Relaxed structures: TaRu3Si2

In TaRu3Si2, a fraction x of the Ru atoms was replaced by Pd. Every composition used one cell of 12 atoms with 6 of these sites, and the atoms and the lattice relaxed.

TaRu3Si2 (P4/mmm), relaxed in vdW-DF-cx (VASP):
{"group": "P4/mmm", "cell": {"a": 2.918, "c": 9.458}, "sites": [["Ru", "1d", 0.5, 0.5, 0.5], ["Ru", "2h", 0.5, 0.5, 0.1959], ["Si", "2g", 0, 0, 0.3413], ["Ta", "1a", 0, 0, 0]]}

TaRu3Si2 (P4/mmm), relaxed in r2SCAN+D3(BJ)-ATM (our DFT code):
{"group": "P4/mmm", "cell": {"a": 2.91, "c": 9.451}, "sites": [["Ru", "1d", 0.5, 0.5, 0.5], ["Ru", "2h", 0.5, 0.5, 0.1972], ["Si", "2g", 0, 0, 0.3418], ["Ta", "1a", 0, 0, 0]]}

Ta2PdRu5Si4 (I4/mmm), relaxed in PBEsol (our DFT code):
{"group": "I4/mmm", "cell": {"a": 4.096, "c": 19.39}, "sites": [["Pd", "2b", 0, 0, 0.5], ["Ru", "2a", 0, 0, 0], ["Ru", "4e", 0, 0, 0.15], ["Ru", "4e", 0, 0, 0.3508], ["Si", "8g", 0, 0.5, 0.0838], ["Ta", "4d", 0, 0.5, 0.25]]}

Ta2PdRu5Si4 (I4/mmm), relaxed in HISS (our DFT code):
{"group": "I4/mmm", "cell": {"a": 4.083, "c": 19.3}, "sites": [["Pd", "2b", 0, 0, 0.5], ["Ru", "2a", 0, 0, 0], ["Ru", "4e", 0, 0, 0.1492], ["Ru", "4e", 0, 0, 0.3526], ["Si", "8g", 0, 0.5, 0.0845], ["Ta", "4d", 0, 0.5, 0.25]]}

Ta2Pd3Ru3Si4 (I4/mmm), relaxed in PBEsol (our DFT code):
{"group": "I4/mmm", "cell": {"a": 4.078, "c": 19.911}, "sites": [["Pd", "2b", 0, 0, 0.5], ["Pd", "4e", 0, 0, 0.1513], ["Ru", "2a", 0, 0, 0], ["Ru", "4e", 0, 0, 0.3528], ["Si", "8g", 0, 0.5, 0.079], ["Ta", "4d", 0, 0.5, 0.25]]}

Ta2Pd3Ru3Si4 (I4/mmm), relaxed in vdW-DF-cx (VASP):
{"group": "I4/mmm", "cell": {"a": 4.087, "c": 19.995}, "sites": [["Pd", "2b", 0, 0, 0.5], ["Pd", "4e", 0, 0, 0.152], ["Ru", "2a", 0, 0, 0], ["Ru", "4e", 0, 0, 0.3524], ["Si", "8g", 0, 0.5, 0.0791], ["Ta", "4d", 0, 0.5, 0.25]]}

Ta2Pd3Ru3Si4 (I4/mmm), relaxed in OFR2 (VASP):
{"group": "I4/mmm", "cell": {"a": 4.079, "c": 19.981}, "sites": [["Pd", "2b", 0, 0, 0.5], ["Pd", "4e", 0, 0, 0.1514], ["Ru", "2a", 0, 0, 0], ["Ru", "4e", 0, 0, 0.3531], ["Si", "8g", 0, 0.5, 0.079], ["Ta", "4d", 0, 0.5, 0.25]]}

Ta2Pd3Ru3Si4 (I4/mmm), relaxed in r2SCAN+D3(BJ)-ATM (our DFT code):
{"group": "I4/mmm", "cell": {"a": 4.08, "c": 19.948}, "sites": [["Pd", "2b", 0, 0, 0.5], ["Pd", "4e", 0, 0, 0.1506], ["Ru", "2a", 0, 0, 0], ["Ru", "4e", 0, 0, 0.3541], ["Si", "8g", 0, 0.5, 0.0788], ["Ta", "4d", 0, 0.5, 0.25]]}

Ta2Pd3Ru3Si4 (I4/mmm), relaxed in HISS (our DFT code):
{"group": "I4/mmm", "cell": {"a": 4.062, "c": 19.875}, "sites": [["Pd", "2b", 0, 0, 0.5], ["Pd", "4e", 0, 0, 0.1488], ["Ru", "2a", 0, 0, 0], ["Ru", "4e", 0, 0, 0.3548], ["Si", "8g", 0, 0.5, 0.0785], ["Ta", "4d", 0, 0.5, 0.25]]}

Ta2Pd3Ru3Si4 (I4/mmm), relaxed in HSE06 (our DFT code):
{"group": "I4/mmm", "cell": {"a": 4.078, "c": 19.941}, "sites": [["Pd", "2b", 0, 0, 0.5], ["Pd", "4e", 0, 0, 0.1497], ["Ru", "2a", 0, 0, 0], ["Ru", "4e", 0, 0, 0.3546], ["Si", "8g", 0, 0.5, 0.0788], ["Ta", "4d", 0, 0.5, 0.25]]}

Ta2Pd5RuSi4 (I4/mmm), unstable to distortion according to a learned potential, relaxed in PBEsol (our DFT code):
{"group": "I4/mmm", "cell": {"a": 4.1, "c": 20.192}, "sites": [["Pd", "2b", 0, 0, 0.5], ["Pd", "4e", 0, 0, 0.1459], ["Pd", "4e", 0, 0, 0.3463], ["Ru", "2a", 0, 0, 0], ["Si", "8g", 0, 0.5, 0.0767], ["Ta", "4d", 0, 0.5, 0.25]]}

Ta2Pd5RuSi4 (I4/mmm), unstable to distortion according to a learned potential, relaxed in HISS (our DFT code):
{"group": "I4/mmm", "cell": {"a": 4.09, "c": 20.296}, "sites": [["Pd", "2b", 0, 0, 0.5], ["Pd", "4e", 0, 0, 0.1423], ["Pd", "4e", 0, 0, 0.3456], ["Ru", "2a", 0, 0, 0], ["Si", "8g", 0, 0.5, 0.0761], ["Ta", "4d", 0, 0.5, 0.25]]}

TaPd3Si2 (P4/mmm), relaxed in r2SCAN (our DFT code):
{"group": "P4/mmm", "cell": {"a": 2.961, "c": 9.985}, "sites": [["Pd", "1d", 0.5, 0.5, 0.5], ["Pd", "2h", 0.5, 0.5, 0.2], ["Si", "2g", 0, 0, 0.3383], ["Ta", "1a", 0, 0, 0]]}

TaPd3Si2 (P4/mmm), relaxed in PBEsol (our DFT code):
{"group": "P4/mmm", "cell": {"a": 2.937, "c": 10.011}, "sites": [["Pd", "1d", 0.5, 0.5, 0.5], ["Pd", "2h", 0.5, 0.5, 0.1972], ["Si", "2g", 0, 0, 0.3394], ["Ta", "1a", 0, 0, 0]]}

TaPd3Si2 (P4/mmm), relaxed in r2SCAN+D3(BJ)-ATM (our DFT code):
{"group": "P4/mmm", "cell": {"a": 2.95, "c": 9.975}, "sites": [["Pd", "1d", 0.5, 0.5, 0.5], ["Pd", "2h", 0.5, 0.5, 0.2001], ["Si", "2g", 0, 0, 0.3388], ["Ta", "1a", 0, 0, 0]]}

TaPd3Si2 (P4/mmm), relaxed in HISS (our DFT code):
{"group": "P4/mmm", "cell": {"a": 2.97, "c": 9.836}, "sites": [["Pd", "1d", 0.5, 0.5, 0.5], ["Pd", "2h", 0.5, 0.5, 0.2035], ["Si", "2g", 0, 0, 0.3367], ["Ta", "1a", 0, 0, 0]]}

TaPd3Si2 (P4/mmm), relaxed in HSE06 (our DFT code):
{"group": "P4/mmm", "cell": {"a": 2.974, "c": 9.885}, "sites": [["Pd", "1d", 0.5, 0.5, 0.5], ["Pd", "2h", 0.5, 0.5, 0.202], ["Si", "2g", 0, 0, 0.337], ["Ta", "1a", 0, 0, 0]]}
